KEuPd5Ag5 (Cmm2)

This crystal was derived from KEuPd5Cu5 (Cmm2; itself made from SrPd5 by substitution) by replacing Cu by Ag.

How was it computed?
Structure relaxed by PBEsol in the program VASP. Relaxed separately: revPBE+U (our DFT code; an effective U of 6 eV on Eu f (orthogonalised atomic orbitals)) and the machine-learned potential PET-OMat-S.

Computing times, on virtual CPUs of a shared Intel Xeon (Granite Rapids) server
Method | k-points | One run
PBEsol (VASP) | 6×6×4 | not given
revPBE+U (our DFT code) | 6×6×4 | 1.8 min on 8 CPUs
r2SCAN (our DFT code) | 6×6×4 | 2.5 min on 16 CPUs
PET-OMat-S | n/a | 1 s on 1 CPU
One run is the wall time to compute the 12-atom cell from scratch, at fixed geometry with those k-points, plus any analysis of its bands, orbitals and charges, which differs between methods.

PBEsol: Without U the 4f levels lie too near the Fermi level. revPBE+U: An open 4f shell can settle in one of several states, which need not be the lowest. The spins were started parallel, and another order may lie lower.

What does the calculation predict?
Property | Method and value
Formation energy (eV/atom) | PBEsol gives −0.159, PET-OMat-S gives −0.211
Spin moment per atom (μB) | PBEsol gives 0.56, revPBE+U gives 0.58
Volume per atom (Å³) | PBEsol gives 19.19, revPBE+U gives 21.24, PET-OMat-S gives 20.51
Bulk modulus (GPa) | PET-OMat-S gives 73

It has no band gap in PBEsol, and the states at the Fermi level are mainly Eu f and Pd d. PBEsol in our DFT code has no result, as it didn't converge within the allowed steps.

What is known of its stability?
At 0 K, PET-OMat-S finds no imaginary vibration in a supercell of 48 atoms.

Where are the atoms?
The crystal is orthorhombic (Cmm2). Its primitive cell in extended XYZ format, in Å:
12
Lattice="2.6796 -4.7649 0 -5.4656 0.1083 0 0 0 -8.9409" pbc="T T T"
K 0 0 -0.083
Ag -2.787 -1.495 -8.88
Ag -1.393 -2.328 -2.193
Ag 0.001 -3.162 -8.88
Ag -2.769 -1.505 -4.415
Ag -0.017 -3.152 -4.415
Pd -2.733 0.054 -2.206
Pd 1.34 -2.382 -2.206
Pd -1.393 -2.328 -6.638
Pd -2.733 0.054 -6.633
Pd 1.34 -2.382 -6.633
Eu 0 0 -4.934